Hexagonal Ni6CSn2 from first principles

Ni6CSn2 was modelled from Ti6BSi2 (P-62m) by replacing Ti by Ni, then replacing Si by Sn, then replacing B by C.

We optimised the atoms and lattice with plane-wave PBE in our DFT code, keeping the symmetry. For comparison we relaxed it with the machine-learned potential MACE-MPA-0 and LDA (VASP).

Computing times, on virtual CPUs of a shared Intel Xeon (Granite Rapids) server
Method | k-points | One run
PBE (our DFT code) | 6×6×11 | 2.3 min on 1 CPU
LDA (VASP) | 6×6×11 | not given
r2SCAN (VASP) | 6×6×11 | not given
MACE-MPA-0 | n/a | under 1 s on 1 CPU
One run is the wall time to compute the 9-atom cell from scratch, at fixed geometry with those k-points, plus any analysis of its bands, orbitals and charges, which differs between methods.

A machine-learned potential finds that this structure, once disturbed, distorts and gains at least 41 meV per atom. The density of states is a broadened average over interpolated bands, and can be 20% or more from the value at the Fermi level itself. The properties listed below are for a state with no moment on Ni. The formation energy's elemental references include diamond-cubic C.

Property | PBE | MACE-MPA-0 | LDA
Formation energy (eV/atom) | 0.051 | 0.051 | −0.022
Volume per atom (Å³) | 12.55 | 12.44 | 11.68
Bulk modulus (GPa) | 155 | n/a | n/a
Density of states at E_F (states/eV per atom) | 0.34 | n/a | 0.30
Shear modulus (GPa) | 34 | n/a | n/a
Highest phonon at Γ (cm⁻¹) | 373 | 424 | n/a

It has no band gap in PBE, and the states at the Fermi level are mainly Ni d.

At 0 K, PBE finds no imaginary vibration at the zone centre, though MACE-MPA-0 finds it unstable, with imaginary vibration at the zone centre (down to 43i cm⁻¹). In PBE it is unstable against its elements.

The crystal is hexagonal (P-62m). Its primitive cell in POSCAR format:
Ni6CSn2
1.0
5.6998 0 -3.2908
-5.6998 0 -3.2908
0 3.0113 0
C Sn Ni
1 2 6
Direct
0 0 0
0.3333 0.6667 0.5
0.6667 0.3333 0.5
0.2153 0 0.5
0.7847 0.7847 0.5
0 0.2153 0.5
0.6455 0 0
0.3545 0.3545 0
0 0.6455 0